Relaxed structures: YZr2Pt9

In YZr2Pt9, one Zr atom in 4 was replaced by Nb, Hf or W. All runs used one cell of 24 atoms, in which the atoms and the lattice relaxed.

YZr2Pt9 (P4/mmm), relaxed in r2SCAN:
{"group": "P4/mmm", "cell": {"a": 4.046, "c": 12.138}, "sites": [["Pt", "1c", 0.5, 0.5, 0], ["Pt", "2e", 0, 0.5, 0.5], ["Pt", "2h", 0.5, 0.5, 0.3368], ["Pt", "4i", 0, 0.5, 0.174], ["Y", "1a", 0, 0, 0], ["Zr", "2g", 0, 0, 0.3333]]}

YZr2Pt9 (P4/mmm), relaxed in PBEsol:
{"group": "P4/mmm", "cell": {"a": 4.018, "c": 12.055}, "sites": [["Pt", "1c", 0.5, 0.5, 0], ["Pt", "2e", 0, 0.5, 0.5], ["Pt", "2h", 0.5, 0.5, 0.3366], ["Pt", "4i", 0, 0.5, 0.1735], ["Y", "1a", 0, 0, 0], ["Zr", "2g", 0, 0, 0.3332]]}

YZr2Pt9 (P4/mmm), relaxed in HSE06:
{"group": "P4/mmm", "cell": {"a": 4.035, "c": 12.095}, "sites": [["Pt", "1c", 0.5, 0.5, 0], ["Pt", "2e", 0, 0.5, 0.5], ["Pt", "2h", 0.5, 0.5, 0.3369], ["Pt", "4i", 0, 0.5, 0.1741], ["Y", "1a", 0, 0, 0], ["Zr", "2g", 0, 0, 0.3332]]}

Nb substituting for Zr in YZr2Pt9 (P4/mmm), 1 in 4, relaxed in r2SCAN:
{"group": "I4mm", "cell": {"a": 5.709, "c": 24.258}, "sites": [["Nb", "2a", 0, 0, 0.1661], ["Pt", "4b", 0, 0.5, 0.0006], ["Pt", "4b", 0, 0.5, 0.1685], ["Pt", "4b", 0, 0.5, 0.3309], ["Pt", "8c", 0.2473, 0.2473, 0.2487], ["Pt", "8c", 0.2475, 0.2475, 0.0884], ["Pt", "8c", 0.2499, 0.2499, 0.9129], ["Y", "2a", 0, 0, 0.4999], ["Y", "2a", 0, 0, 0.9999], ["Zr", "2a", 0, 0, 0.3336], ["Zr", "2a", 0, 0, 0.6671], ["Zr", "2a", 0, 0, 0.8333]]}

Nb substituting for Zr in YZr2Pt9 (P4/mmm), 1 in 4, relaxed in PBEsol:
{"group": "I4mm", "cell": {"a": 5.671, "c": 24.095}, "sites": [["Nb", "2a", 0, 0, 0.1662], ["Pt", "4b", 0, 0.5, 0.0006], ["Pt", "4b", 0, 0.5, 0.1683], ["Pt", "4b", 0, 0.5, 0.3311], ["Pt", "8c", 0.2475, 0.2475, 0.2487], ["Pt", "8c", 0.2476, 0.2476, 0.088], ["Pt", "8c", 0.2499, 0.2499, 0.9132], ["Y", "2a", 0, 0, 0.4999], ["Y", "2a", 0, 0, 0.9999], ["Zr", "2a", 0, 0, 0.3336], ["Zr", "2a", 0, 0, 0.667], ["Zr", "2a", 0, 0, 0.8334]]}

Nb substituting for Zr in YZr2Pt9 (P4/mmm), 1 in 4, relaxed in HSE06:
{"group": "I4mm", "cell": {"a": 5.692, "c": 24.183}, "sites": [["Nb", "2a", 0, 0, 0.1659], ["Pt", "4b", 0, 0.5, 0.0007], ["Pt", "4b", 0, 0.5, 0.1685], ["Pt", "4b", 0, 0.5, 0.3308], ["Pt", "8c", 0.2473, 0.2473, 0.2486], ["Pt", "8c", 0.2474, 0.2474, 0.0885], ["Pt", "8c", 0.2499, 0.2499, 0.9129], ["Y", "2a", 0, 0, 0.4999], ["Y", "2a", 0, 0, 0.9999], ["Zr", "2a", 0, 0, 0.3336], ["Zr", "2a", 0, 0, 0.6671], ["Zr", "2a", 0, 0, 0.8334]]}

Hf substituting for Zr in YZr2Pt9 (P4/mmm), 1 in 4, relaxed in r2SCAN:
{"group": "I4mm", "cell": {"a": 5.719, "c": 24.259}, "sites": [["Hf", "2a", 0, 0, 0.1667], ["Pt", "4b", 0, 0.5, 0.0001], ["Pt", "4b", 0, 0.5, 0.1684], ["Pt", "4b", 0, 0.5, 0.3314], ["Pt", "8c", 0.2495, 0.2495, 0.2497], ["Pt", "8c", 0.2496, 0.2496, 0.0872], ["Pt", "8c", 0.25, 0.25, 0.913], ["Y", "2a", 0, 0, 0.5002], ["Y", "2a", 0, 0, 0], ["Zr", "2a", 0, 0, 0.3334], ["Zr", "2a", 0, 0, 0.6666], ["Zr", "2a", 0, 0, 0.8331]]}

Hf substituting for Zr in YZr2Pt9 (P4/mmm), 1 in 4, relaxed in PBEsol:
{"group": "I4mm", "cell": {"a": 5.681, "c": 24.098}, "sites": [["Hf", "2a", 0, 0, 0.1667], ["Pt", "4b", 0, 0.5, 0.0001], ["Pt", "4b", 0, 0.5, 0.1683], ["Pt", "4b", 0, 0.5, 0.3316], ["Pt", "8c", 0.2497, 0.2497, 0.2498], ["Pt", "8c", 0.2497, 0.2497, 0.0869], ["Pt", "8c", 0.25, 0.25, 0.9133], ["Y", "2a", 0, 0, 0.5002], ["Y", "2a", 0, 0, 0], ["Zr", "2a", 0, 0, 0.3335], ["Zr", "2a", 0, 0, 0.6666], ["Zr", "2a", 0, 0, 0.8332]]}

Hf substituting for Zr in YZr2Pt9 (P4/mmm), 1 in 4, relaxed in HSE06:
{"group": "I4mm", "cell": {"a": 5.705, "c": 24.182}, "sites": [["Hf", "2a", 0, 0, 0.1667], ["Pt", "4b", 0, 0.5, 0.0001], ["Pt", "4b", 0, 0.5, 0.1685], ["Pt", "4b", 0, 0.5, 0.3314], ["Pt", "8c", 0.2498, 0.2498, 0.2499], ["Pt", "8c", 0.2498, 0.2498, 0.0872], ["Pt", "8c", 0.25, 0.25, 0.9129], ["Y", "2a", 0, 0, 0.5001], ["Y", "2a", 0, 0, 0], ["Zr", "2a", 0, 0, 0.3335], ["Zr", "2a", 0, 0, 0.6666], ["Zr", "2a", 0, 0, 0.8333]]}

W substituting for Zr in YZr2Pt9 (P4/mmm), 1 in 4, relaxed in r2SCAN:
{"group": "I4mm", "cell": {"a": 5.7, "c": 24.26}, "sites": [["Pt", "4b", 0, 0.5, 0.001], ["Pt", "4b", 0, 0.5, 0.1685], ["Pt", "4b", 0, 0.5, 0.3305], ["Pt", "8c", 0.2459, 0.2459, 0.248], ["Pt", "8c", 0.2459, 0.2459, 0.089], ["Pt", "8c", 0.2499, 0.2499, 0.9129], ["W", "2a", 0, 0, 0.166], ["Y", "2a", 0, 0, 0.4999], ["Y", "2a", 0, 0, 0.9997], ["Zr", "2a", 0, 0, 0.334], ["Zr", "2a", 0, 0, 0.6671], ["Zr", "2a", 0, 0, 0.8334]]}

W substituting for Zr in YZr2Pt9 (P4/mmm), 1 in 4, relaxed in PBEsol:
{"group": "I4mm", "cell": {"a": 5.663, "c": 24.101}, "sites": [["Pt", "4b", 0, 0.5, 0.001], ["Pt", "4b", 0, 0.5, 0.1683], ["Pt", "4b", 0, 0.5, 0.3307], ["Pt", "8c", 0.2461, 0.2461, 0.2481], ["Pt", "8c", 0.2462, 0.2462, 0.0886], ["Pt", "8c", 0.2499, 0.2499, 0.9132], ["W", "2a", 0, 0, 0.1661], ["Y", "2a", 0, 0, 0.4999], ["Y", "2a", 0, 0, 0.9997], ["Zr", "2a", 0, 0, 0.334], ["Zr", "2a", 0, 0, 0.667], ["Zr", "2a", 0, 0, 0.8335]]}

W substituting for Zr in YZr2Pt9 (P4/mmm), 1 in 4, relaxed in HSE06:
{"group": "I4mm", "cell": {"a": 5.682, "c": 24.189}, "sites": [["Pt", "4b", 0, 0.5, 0.0011], ["Pt", "4b", 0, 0.5, 0.1685], ["Pt", "4b", 0, 0.5, 0.3304], ["Pt", "8c", 0.2459, 0.2459, 0.0891], ["Pt", "8c", 0.246, 0.246, 0.248], ["Pt", "8c", 0.2499, 0.2499, 0.9129], ["W", "2a", 0, 0, 0.1658], ["Y", "2a", 0, 0, 0.4998], ["Y", "2a", 0, 0, 0.9996], ["Zr", "2a", 0, 0, 0.334], ["Zr", "2a", 0, 0, 0.6671], ["Zr", "2a", 0, 0, 0.8338]]}
